Relaxed structures: Pt

Superlattices of Pt and Ag were built with (110) interfaces. Each has n planes of Pt and then n of Ag, and n was varied. Each stands free: its atoms and lattice relaxed, so the two kinds of layer share one in-plane lattice. The two pure crystals are given unstrained, in the same structure.

Pt (Fm-3m), relaxed in PW91 (Quantum ESPRESSO):
{"group": "Fm-3m", "cell": {"a": 3.973}, "sites": [["Pt", "4a", 0, 0, 0]]}

AgPt (P4/mmm), 1 + 1 superlattice, relaxed in PBEsol (VASP):
{"group": "P4/mmm", "cell": {"a": 2.748, "c": 4.161}, "sites": [["Ag", "1a", 0, 0, 0], ["Pt", "1d", 0.5, 0.5, 0.5]]}

AgPt (P4/mmm), 1 + 1 superlattice, relaxed in PW91 (Quantum ESPRESSO):
{"group": "P4/mmm", "cell": {"a": 2.792, "c": 4.249}, "sites": [["Ag", "1a", 0, 0, 0], ["Pt", "1d", 0.5, 0.5, 0.5]]}

AgPt (P4/mmm), 1 + 1 superlattice, relaxed in MS2 (VASP):
{"group": "P4/mmm", "cell": {"a": 2.747, "c": 4.166}, "sites": [["Ag", "1a", 0, 0, 0], ["Pt", "1d", 0.5, 0.5, 0.5]]}

AgPt (Pmmn), 2 + 2 superlattice, relaxed in PBEsol (VASP):
{"group": "Pmmn", "origin": 2, "cell": {"a": 2.757, "b": 4.015, "c": 5.677}, "sites": [["Ag", "2a", 0.25, 0.25, 0.1235], ["Pt", "2a", 0.25, 0.25, 0.614]]}

AgPt (Pmmm), 3 + 3 superlattice, relaxed in PBEsol (VASP):
{"group": "Pmmm", "cell": {"a": 2.784, "b": 3.963, "c": 8.529}, "sites": [["Ag", "1f", 0.5, 0.5, 0], ["Ag", "2q", 0, 0, 0.17], ["Pt", "1c", 0, 0, 0.5], ["Pt", "2t", 0.5, 0.5, 0.34]]}

Ag (Fm-3m), relaxed in PW91 (Quantum ESPRESSO):
{"group": "Fm-3m", "cell": {"a": 4.142}, "sites": [["Ag", "4a", 0, 0, 0]]}
